Relaxed structures: Mg2Si

A uniaxial stress strained Mg2Si along [111]. Positive strain is tensile. The atoms and the rest of the lattice relaxed, so that the only stress is the imposed one.

Mg2Si (Fm-3m), relaxed in RPBE (VASP):
{"group": "Fm-3m", "cell": {"a": 6.411}, "sites": [["Mg", "8c", 0.25, 0.25, 0.25], ["Si", "4a", 0, 0, 0]]}

Mg2Si (Fm-3m), +1% uniaxial strain along [111], relaxed in PBEsol (Quantum ESPRESSO):
{"group": "R-3m", "cell": {"a": 4.464, "c": 11.063}, "sites": [["Mg", "6c", 0, 0, 0.2497], ["Si", "3a", 0, 0, 0]]}

Mg2Si (Fm-3m), +1% uniaxial strain along [111], relaxed in RPBE (VASP):
{"group": "R-3m", "cell": {"a": 4.525, "c": 11.215}, "sites": [["Mg", "6c", 0, 0, 0.2497], ["Si", "3a", 0, 0, 0]]}

Mg2Si (Fm-3m), +2% uniaxial strain along [111], relaxed in PBEsol (Quantum ESPRESSO):
{"group": "R-3m", "cell": {"a": 4.456, "c": 11.173}, "sites": [["Mg", "6c", 0, 0, 0.2495], ["Si", "3a", 0, 0, 0]]}

Mg2Si (Fm-3m), +2% uniaxial strain along [111], relaxed in RPBE (VASP):
{"group": "R-3m", "cell": {"a": 4.518, "c": 11.326}, "sites": [["Mg", "6c", 0, 0, 0.2496], ["Si", "3a", 0, 0, 0]]}

Mg2Si (Fm-3m), +3% uniaxial strain along [111], relaxed in PBEsol (Quantum ESPRESSO):
{"group": "R-3m", "cell": {"a": 4.449, "c": 11.282}, "sites": [["Mg", "6c", 0, 0, 0.2494], ["Si", "3a", 0, 0, 0]]}

Mg2Si (Fm-3m), +3% uniaxial strain along [111], relaxed in RPBE (VASP):
{"group": "R-3m", "cell": {"a": 4.511, "c": 11.437}, "sites": [["Mg", "6c", 0, 0, 0.2495], ["Si", "3a", 0, 0, 0]]}

Mg2Si (Fm-3m), +3% uniaxial strain along [111], other dimensions held, relaxed in PBEsol (Quantum ESPRESSO):
{"group": "R-3m", "cell": {"a": 4.472, "c": 11.282}, "sites": [["Mg", "6c", 0, 0, 0.2495], ["Si", "3a", 0, 0, 0]]}

Mg2Si (Fm-3m), +3% uniaxial strain along [111], other dimensions held, relaxed in RPBE (VASP):
{"group": "R-3m", "cell": {"a": 4.533, "c": 11.437}, "sites": [["Mg", "6c", 0, 0, 0.2496], ["Si", "3a", 0, 0, 0]]}
